Relaxed structures: InAlPSb

In InAlPSb, one Sb atom in 8 was replaced by Si, As or Sn. All runs used one cell of 32 atoms, in which the atoms and the lattice relaxed.

Si substituting for Sb in InAlPSb (P2221), 1 in 8, relaxed in r2SCAN:
32
Lattice="-5.9924 -6.0249 -5.9347 5.9924 6.0375 -5.9473 5.9924 -6.0249 -5.9347" pbc="T T T"
Sb 4.652 -6.01 -14.856
P 7.378 -3.031 -14.873
In 3.008 -4.366 -13.366
Al 5.995 -1.704 -13.386
Sb 1.362 -6.019 -11.876
P 4.592 -2.965 -11.871
Al 0.094 -10.449 -10.487
In 2.876 -1.49 -10.522
In 3.008 -7.671 -10.385
Al -0.004 -4.299 -10.38
Al 5.977 -4.296 -10.393
In 8.991 -1.643 -10.372
Sb -1.373 -6 -8.879
Sb 4.652 -6.027 -8.895
P 1.396 -2.974 -8.927
P 7.388 -3.038 -8.889
Sb 4.619 -0.012 -8.937
In 2.998 -4.369 -7.444
Al -0.016 -1.717 -7.424
Al 5.988 -1.713 -7.436
In 3.016 1.651 -7.432
In -3.117 -4.523 -7.294
Al 6.086 4.437 -7.33
Si -4.669 -6.025 -5.935
Sb 1.371 -6.025 -5.935
P -1.4 -3.048 -5.946
P 4.627 -3.03 -5.936
Sb 1.362 0.006 -5.941
P 4.627 3.043 -5.946
Al 0.003 -4.308 -4.431
In 3.016 -1.638 -4.45
P 1.386 -2.982 -2.944

Si substituting for Sb in InAlPSb (P2221), 1 in 8, relaxed in PBEsol:
32
Lattice="-5.9607 -6.0047 -5.9104 5.9607 6.0173 -5.9231 5.9607 -6.0047 -5.9104" pbc="T T T"
Sb 4.638 -5.987 -14.794
P 7.35 -3.022 -14.814
In 2.991 -4.359 -13.31
Al 5.964 -1.709 -13.333
Sb 1.344 -5.998 -11.827
P 4.554 -2.951 -11.821
In 2.859 -1.477 -10.481
Al 0.094 -10.403 -10.446
Al 5.944 -4.269 -10.351
In 2.991 -7.638 -10.344
Al -0.004 -4.273 -10.339
In 8.944 -1.63 -10.33
Sb 4.638 -6.01 -8.86
P 1.404 -2.961 -8.892
P 7.364 -3.031 -8.852
Sb 4.604 -0.016 -8.904
Sb -1.357 -5.976 -8.84
In 2.983 -4.363 -7.414
Al -0.017 -1.723 -7.393
Al 5.956 -1.719 -7.405
In 3.001 1.636 -7.404
In -3.101 -4.515 -7.263
Al 6.055 4.411 -7.298
Si -4.655 -6.005 -5.91
Sb 1.354 -6.005 -5.91
P -1.407 -3.041 -5.923
P 4.59 -3.02 -5.908
Sb 1.344 0.006 -5.917
P 4.59 3.033 -5.925
Al 0.003 -4.283 -4.411
In 3.001 -1.623 -4.429
P 1.389 -2.97 -2.93

As substituting for Sb in InAlPSb (P2221), 1 in 8, relaxed in r2SCAN:
32
Lattice="-5.9946 -5.9913 -5.9715 5.9946 6.0023 -5.9826 5.9946 -5.9913 -5.9715" pbc="T T T"
Sb 4.646 -5.985 -14.951
P 7.378 -3.023 -14.971
In 3.005 -4.353 -13.455
Al 5.996 -1.693 -13.468
P 4.591 -2.957 -11.952
Sb 1.367 -5.986 -11.949
Al 0.068 -10.396 -10.529
Al -0.006 -4.287 -10.452
Al 5.977 -4.289 -10.459
In 2.926 -1.527 -10.52
In 3.005 -7.618 -10.442
In 8.983 -1.625 -10.44
P 1.38 -2.961 -8.983
Sb 4.62 0.005 -8.978
Sb -1.374 -5.985 -8.948
Sb 4.646 -5.987 -8.946
P 7.374 -3.019 -8.942
In 2.989 -4.355 -7.485
Al -0.018 -1.691 -7.467
Al 5.988 -1.693 -7.473
In 3.017 1.649 -7.467
In -3.069 -4.453 -7.406
Al 6.062 4.416 -7.396
As -4.636 -5.991 -5.972
Sb 1.361 -5.991 -5.972
P -1.404 -3.023 -5.974
P 4.639 -3.03 -5.978
Sb 1.369 0.005 -5.977
P 4.639 3.041 -5.976
Al 0.002 -4.287 -4.458
In 3.017 -1.638 -4.487
P 1.383 -2.957 -2.954

As substituting for Sb in InAlPSb (P2221), 1 in 8, relaxed in PBEsol:
32
Lattice="-5.9608 -5.9722 -5.9526 5.9608 5.9834 -5.9638 5.9608 -5.9722 -5.9526" pbc="T T T"
Sb 4.627 -5.965 -14.903
P 7.346 -3.015 -14.924
In 2.987 -4.344 -13.412
Al 5.963 -1.698 -13.426
Sb 1.352 -5.967 -11.911
P 4.553 -2.946 -11.914
Al 0.068 -10.355 -10.496
In 2.91 -1.517 -10.486
In 2.987 -7.59 -10.409
Al -0.006 -4.264 -10.42
Al 5.943 -4.265 -10.427
In 8.931 -1.614 -10.407
P 1.384 -2.95 -8.955
Sb -1.358 -5.965 -8.92
Sb 4.627 -5.968 -8.919
P 7.344 -3.011 -8.914
Sb 4.603 0.004 -8.949
In 2.97 -4.347 -7.462
In -3.051 -4.444 -7.383
Al -0.018 -1.696 -7.442
Al 5.954 -1.697 -7.449
In 3.001 1.638 -7.444
Al 6.029 4.394 -7.373
As -4.613 -5.972 -5.953
Sb 1.344 -5.972 -5.953
P -1.408 -3.015 -5.955
P 4.601 -3.021 -5.958
Sb 1.355 0.006 -5.958
P 4.601 3.033 -5.958
In 3.001 -1.627 -4.472
Al 0.002 -4.264 -4.443
P 1.385 -2.946 -2.945

Sn substituting for Sb in InAlPSb (P2221), 1 in 8, relaxed in r2SCAN:
32
Lattice="-6.0198 -6.0887 -5.9661 6.0198 6.0776 -5.9547 6.0198 -6.0887 -5.9661" pbc="T T T"
Sb 4.676 -6.095 -14.931
In 3.029 -4.455 -13.416
Al 6.028 -1.724 -13.408
Sb 1.362 -6.094 -11.926
P 4.656 -3.069 -11.923
Al 0.007 -10.405 -10.467
In 2.992 -1.65 -10.512
In 3.029 -7.733 -10.437
Al -0.009 -4.377 -10.419
Al 6.038 -4.38 -10.422
In 9.036 -1.66 -10.433
P 1.401 -3.052 -8.953
Sb 4.637 -0.011 -8.967
P 1.395 -9.112 -8.948
Sb -1.383 -6.089 -8.92
Sb 4.676 -6.093 -8.922
P 7.42 -3.047 -8.934
P 7.415 3.013 -8.938
In 3.017 -4.44 -7.454
Al 0.019 -1.72 -7.465
Al 6.01 -1.723 -7.467
In 2.994 1.62 -7.463
In -3.028 -4.449 -7.374
Al 6.026 4.305 -7.42
Sn -4.725 -6.089 -5.966
Sb 1.374 -6.089 -5.966
P -1.364 -3.03 -5.964
P 4.605 -3.01 -5.965
Sb 1.357 -0.006 -5.96
P 4.605 2.999 -5.956
Al 0.009 -4.376 -4.479
In 2.994 -1.631 -4.458

Sn substituting for Sb in InAlPSb (P2221), 1 in 8, relaxed in PBEsol:
32
Lattice="-5.981 -6.0734 -5.9435 5.981 6.0614 -5.9312 5.981 -6.0734 -5.9435" pbc="T T T"
Sb 4.661 -6.079 -14.879
In 3.013 -4.456 -13.366
Al 5.988 -1.731 -13.356
Sb 1.343 -6.079 -11.881
P 4.61 -3.061 -11.876
In 2.966 -1.639 -10.47
Al 0.013 -10.362 -10.426
In 3.013 -7.702 -10.396
Al -0.008 -4.356 -10.378
Al 5.999 -4.356 -10.38
In 8.98 -1.648 -10.396
P 1.402 -9.086 -8.912
Sb -1.368 -6.072 -8.885
Sb 4.661 -6.079 -8.883
P 1.407 -3.047 -8.917
P 7.388 -3.038 -8.901
Sb 4.613 -0.013 -8.933
P 7.383 3.001 -8.906
In 2.999 -4.438 -7.422
Al 0.018 -1.73 -7.438
Al 5.973 -1.73 -7.44
In 2.973 1.606 -7.433
Al 5.994 4.277 -7.392
In -3.016 -4.447 -7.348
Sn -4.711 -6.073 -5.944
Sb 1.354 -6.073 -5.944
P -1.371 -3.025 -5.942
P 4.563 -3.001 -5.941
Sb 1.333 -0.006 -5.937
P 4.563 2.989 -5.934
Al 0.007 -4.355 -4.462
In 2.973 -1.618 -4.442
